Relaxed structures: YGa3

Films of YGa3 with (0001) faces were cut to different thicknesses. Each has the bulk's composition, and bare surfaces. The in-plane lattice was held at the bulk's, and all atoms relaxed.

YGa3 (P63/mmc), relaxed in PBEsol (GPAW):
{"group": "P6_3/mmc", "cell": {"a": 6.217, "c": 4.475}, "sites": [["Ga", "6h", 0.1485, 0.2969, 0.25], ["Y", "2d", "1/3", "2/3", 0.75]]}

The (0001) surface of YGa3 (P63/mmc), 4.5 Å film, relaxed in PBEsol (GPAW):
8
Lattice="6.217 0 0 -3.1085 5.3841 0 0 0 15.2528" pbc="T T F"
Ga 1.322 0.763 6.438
Ga 4.895 0.763 6.438
Ga 3.108 3.857 6.438
Y 0 3.589 6.812
Y 3.108 1.795 8.441
Ga 0 1.527 8.815
Ga -1.786 4.621 8.815
Ga 1.786 4.621 8.815

The (0001) surface of YGa3 (P63/mmc), 6.8 Å film, relaxed in PBEsol (GPAW):
12
Lattice="6.217 0 0 -3.1085 5.3841 0 0 0 17.5056" pbc="T T F"
Ga 1.403 0.81 6.463
Ga 4.814 0.81 6.463
Ga 3.108 3.764 6.463
Y 0 3.589 6.73
Ga 0 1.524 8.753
Y 3.108 1.795 8.753
Ga -1.788 4.622 8.753
Ga 1.788 4.622 8.753
Y 0 3.589 10.776
Ga 1.403 0.81 11.042
Ga 4.814 0.81 11.042
Ga 3.108 3.764 11.042

The (0001) surface of YGa3 (P63/mmc), 9.0 Å film, relaxed in PBEsol (GPAW):
16
Lattice="6.217 0 0 -3.1085 5.3841 0 0 0 19.7584" pbc="T T F"
Ga 1.419 0.82 6.488
Ga 4.798 0.82 6.488
Ga 3.108 3.745 6.488
Y 0 3.589 6.679
Ga 0 1.573 8.763
Y 3.108 1.795 8.821
Ga -1.746 4.598 8.763
Ga 1.746 4.598 8.763
Y 0 3.589 10.938
Ga 1.362 0.787 10.995
Ga 4.855 0.787 10.995
Ga 3.108 3.811 10.995
Y 3.108 1.795 13.079
Ga 0 1.639 13.27
Ga -1.689 4.565 13.27
Ga 1.689 4.565 13.27
